Trigonal W4CrCN4 from first principles

This crystal was built from W4MoCN4 (P3m1; itself made from WN by substitution) by replacing Mo by Cr.

How was it computed?
We optimised the atoms and lattice with plane-wave PBE in Quantum ESPRESSO, keeping the symmetry. We then ran r2SCAN+rVV10 (VASP) on the result. For comparison we relaxed it with the machine-learned potential MACE-MPA-0.

Computing times, on virtual CPUs of a shared server
Method | k-points | One run
PBE (Quantum ESPRESSO) | 13×13×2 | 5.6 min on 8 CPUs
r2SCAN+rVV10 (VASP) | 13×13×2 | not given
MACE-MPA-0 | n/a | under 1 s on 1 CPU
One run is the wall time to compute the 10-atom cell from scratch, at fixed geometry with those k-points, plus any analysis of its bands, orbitals and charges, which differs between methods.

The formation energy's elemental references include diamond-cubic C. The spins were started parallel, and another order may lie lower.

What does the calculation predict?
Property | Method and value
Formation energy (eV/atom) | PBE gives −0.216, MACE-MPA-0 gives −0.224
Spin moment per atom (μB) | PBE gives 0.10, r2SCAN+rVV10 gives 0.19
Volume per atom (Å³) | PBE gives 10.03, MACE-MPA-0 gives 9.69
Bulk modulus (GPa) | MACE-MPA-0 gives 387

It has no band gap in PBE, and the states at the Fermi level are mainly W d and Cr d. Local-orbital PBE in the program CP2K has no result, as it failed a test of convergence.

What is known of its stability?
At 0 K, MACE-MPA-0 finds no imaginary vibration in a supercell of 40 atoms.

Where are the atoms?
The crystal is trigonal (P3m1). Its primitive cell in POSCAR format:
W4CrCN4
1.0
0 -2.4855 1.435
0 2.4855 1.435
-14.0607 0 0
C N Cr W
1 4 1 4
Direct
0.6667 0.3333 0.8047
0.6667 0.3333 0.0047
0.6667 0.3333 0.1945
0.6667 0.3333 0.3945
0.6667 0.3333 0.6012
0 0 0.0998
0 0 0.2918
0 0 0.4981
0 0 0.7043
0 0 0.9064